Relaxed structures: MgHg4STe4

In MgHg4STe4, every Mg atom was replaced by Zn or Cd. Each began in the structure of MgHg4STe4, and the atoms and the lattice relaxed within its symmetry.

MgHg4STe4 (Imm2), relaxed in PBEsol (VASP):
{"group": "Imm2", "cell": {"a": 4.527, "b": 4.534, "c": 31.237}, "sites": [["Hg", "2a", 0, 0, 0.0882], ["Hg", "2a", 0, 0, 0.3009], ["Hg", "2a", 0, 0, 0.6943], ["Hg", "2a", 0, 0, 0.9074], ["Mg", "2a", 0, 0, 0.5115], ["S", "2b", 0, 0.5, 0.0456], ["Te", "2b", 0, 0.5, 0.2473], ["Te", "2b", 0, 0.5, 0.4601], ["Te", "2b", 0, 0.5, 0.6409], ["Te", "2b", 0, 0.5, 0.8538]]}

MgHg4STe4 (Imm2), relaxed in optPBE-vdW (VASP):
{"group": "Imm2", "cell": {"a": 4.597, "b": 4.639, "c": 32.207}, "sites": [["Hg", "2a", 0, 0, 0.0874], ["Hg", "2a", 0, 0, 0.3012], ["Hg", "2a", 0, 0, 0.6939], ["Hg", "2a", 0, 0, 0.9083], ["Mg", "2a", 0, 0, 0.5109], ["S", "2b", 0, 0.5, 0.0441], ["Te", "2b", 0, 0.5, 0.2475], ["Te", "2b", 0, 0.5, 0.4616], ["Te", "2b", 0, 0.5, 0.6405], ["Te", "2b", 0, 0.5, 0.8546]]}

ZnHg4STe4 (Imm2), relaxed in PBEsol (VASP):
{"group": "Imm2", "cell": {"a": 4.432, "b": 4.473, "c": 31.426}, "sites": [["Hg", "2a", 0, 0, 0.0854], ["Hg", "2a", 0, 0, 0.3017], ["Hg", "2a", 0, 0, 0.6933], ["Hg", "2a", 0, 0, 0.9099], ["S", "2b", 0, 0.5, 0.0425], ["Te", "2b", 0, 0.5, 0.2479], ["Te", "2b", 0, 0.5, 0.4643], ["Te", "2b", 0, 0.5, 0.6398], ["Te", "2b", 0, 0.5, 0.8562], ["Zn", "2a", 0, 0, 0.509]]}

ZnHg4STe4 (Imm2), relaxed in optPBE-vdW (VASP):
{"group": "Imm2", "cell": {"a": 4.532, "b": 4.579, "c": 32.385}, "sites": [["Hg", "2a", 0, 0, 0.0855], ["Hg", "2a", 0, 0, 0.3017], ["Hg", "2a", 0, 0, 0.6932], ["Hg", "2a", 0, 0, 0.91], ["S", "2b", 0, 0.5, 0.0423], ["Te", "2b", 0, 0.5, 0.248], ["Te", "2b", 0, 0.5, 0.4645], ["Te", "2b", 0, 0.5, 0.6398], ["Te", "2b", 0, 0.5, 0.8563], ["Zn", "2a", 0, 0, 0.5087]]}

CdHg4STe4 (Imm2), relaxed in r2SCAN (VASP):
{"group": "Imm2", "cell": {"a": 4.572, "b": 4.577, "c": 31.933}, "sites": [["Cd", "2b", 0, 0.5, 0.5096], ["Hg", "2b", 0, 0.5, 0.0907], ["Hg", "2b", 0, 0.5, 0.3002], ["Hg", "2b", 0, 0.5, 0.695], ["Hg", "2b", 0, 0.5, 0.9053], ["S", "2a", 0, 0, 0.0489], ["Te", "2a", 0, 0, 0.2475], ["Te", "2a", 0, 0, 0.4576], ["Te", "2a", 0, 0, 0.6426], ["Te", "2a", 0, 0, 0.8526]]}

CdHg4STe4 (Imm2), relaxed in PBEsol (VASP):
{"group": "Imm2", "cell": {"a": 4.531, "b": 4.533, "c": 31.651}, "sites": [["Cd", "2a", 0, 0, 0.5095], ["Hg", "2a", 0, 0, 0.0906], ["Hg", "2a", 0, 0, 0.3002], ["Hg", "2a", 0, 0, 0.6951], ["Hg", "2a", 0, 0, 0.9052], ["S", "2b", 0, 0.5, 0.049], ["Te", "2b", 0, 0.5, 0.2476], ["Te", "2b", 0, 0.5, 0.4575], ["Te", "2b", 0, 0.5, 0.6427], ["Te", "2b", 0, 0.5, 0.8526]]}

CdHg4STe4 (Imm2), relaxed in optPBE-vdW (VASP):
{"group": "Imm2", "cell": {"a": 4.639, "b": 4.649, "c": 32.5}, "sites": [["Cd", "2a", 0, 0, 0.5094], ["Hg", "2a", 0, 0, 0.0905], ["Hg", "2a", 0, 0, 0.3003], ["Hg", "2a", 0, 0, 0.6949], ["Hg", "2a", 0, 0, 0.9056], ["S", "2b", 0, 0.5, 0.0486], ["Te", "2b", 0, 0.5, 0.2475], ["Te", "2b", 0, 0.5, 0.4579], ["Te", "2b", 0, 0.5, 0.6425], ["Te", "2b", 0, 0.5, 0.8528]]}

CdHg4STe4 (Imm2), held on the lattice of MgHg4STe4, relaxed in r2SCAN (VASP):
{"group": "Imm2", "cell": {"a": 4.548, "b": 4.571, "c": 31.589}, "sites": [["Cd", "2b", 0, 0.5, 0.5097], ["Hg", "2b", 0, 0.5, 0.0904], ["Hg", "2b", 0, 0.5, 0.3001], ["Hg", "2b", 0, 0.5, 0.6948], ["Hg", "2b", 0, 0.5, 0.9053], ["S", "2a", 0, 0, 0.049], ["Te", "2a", 0, 0, 0.2476], ["Te", "2a", 0, 0, 0.4578], ["Te", "2a", 0, 0, 0.6426], ["Te", "2a", 0, 0, 0.8528]]}

CdHg4STe4 (Imm2), held on the lattice of MgHg4STe4, relaxed in PBEsol (VASP):
{"group": "Imm2", "cell": {"a": 4.527, "b": 4.534, "c": 31.238}, "sites": [["Cd", "2a", 0, 0, 0.5097], ["Hg", "2a", 0, 0, 0.0904], ["Hg", "2a", 0, 0, 0.3002], ["Hg", "2a", 0, 0, 0.6949], ["Hg", "2a", 0, 0, 0.9053], ["S", "2b", 0, 0.5, 0.049], ["Te", "2b", 0, 0.5, 0.2475], ["Te", "2b", 0, 0.5, 0.4577], ["Te", "2b", 0, 0.5, 0.6425], ["Te", "2b", 0, 0.5, 0.8527]]}

CdHg4STe4 (Imm2), held on the lattice of MgHg4STe4, relaxed in optPBE-vdW (VASP):
{"group": "Imm2", "cell": {"a": 4.597, "b": 4.639, "c": 32.207}, "sites": [["Cd", "2b", 0, 0.5, 0.5094], ["Hg", "2b", 0, 0.5, 0.0902], ["Hg", "2b", 0, 0.5, 0.3001], ["Hg", "2b", 0, 0.5, 0.6947], ["Hg", "2b", 0, 0.5, 0.9054], ["S", "2a", 0, 0, 0.0488], ["Te", "2a", 0, 0, 0.2477], ["Te", "2a", 0, 0, 0.4582], ["Te", "2a", 0, 0, 0.6426], ["Te", "2a", 0, 0, 0.853]]}
